Relaxed structures: KCdF3

In KCdF3, every Cd atom was replaced by Mg or Zn. Each began in the structure of KCdF3, and the atoms and the lattice relaxed within its symmetry.

KCdF3 (Pm-3m), unstable to distortion according to a learned potential, relaxed in MS2 (GPAW):
{"group": "Pm-3m", "cell": {"a": 4.4}, "sites": [["Cd", "1b", 0.5, 0.5, 0.5], ["F", "3c", 0, 0.5, 0.5], ["K", "1a", 0, 0, 0]]}

KMgF3 (Pm-3m), relaxed in MS2 (GPAW):
{"group": "Pm-3m", "cell": {"a": 3.996}, "sites": [["F", "3c", 0, 0.5, 0.5], ["K", "1a", 0, 0, 0], ["Mg", "1b", 0.5, 0.5, 0.5]]}

KZnF3 (Pm-3m), relaxed in MS2 (GPAW):
{"group": "Pm-3m", "cell": {"a": 4.065}, "sites": [["F", "3c", 0, 0.5, 0.5], ["K", "1a", 0, 0, 0], ["Zn", "1b", 0.5, 0.5, 0.5]]}

KZnF3 (Pm-3m), held on the lattice of KCdF3, relaxed in r2SCAN (our DFT code):
{"group": "Pm-3m", "cell": {"a": 4.386}, "sites": [["F", "3c", 0, 0.5, 0.5], ["K", "1a", 0, 0, 0], ["Zn", "1b", 0.5, 0.5, 0.5]]}

KZnF3 (Pm-3m), held on the lattice of KCdF3, relaxed in PBEsol (Quantum ESPRESSO):
{"group": "Pm-3m", "cell": {"a": 4.391}, "sites": [["F", "3c", 0, 0.5, 0.5], ["K", "1a", 0, 0, 0], ["Zn", "1b", 0.5, 0.5, 0.5]]}

KZnF3 (Pm-3m), held on the lattice of KCdF3, relaxed in PBE (VASP):
{"group": "Pm-3m", "cell": {"a": 4.471}, "sites": [["F", "3c", 0, 0.5, 0.5], ["K", "1a", 0, 0, 0], ["Zn", "1b", 0.5, 0.5, 0.5]]}

KZnF3 (Pm-3m), held on the lattice of KCdF3, relaxed in MS2 (GPAW):
{"group": "Pm-3m", "cell": {"a": 4.4}, "sites": [["F", "3c", 0, 0.5, 0.5], ["K", "1a", 0, 0, 0], ["Zn", "1b", 0.5, 0.5, 0.5]]}
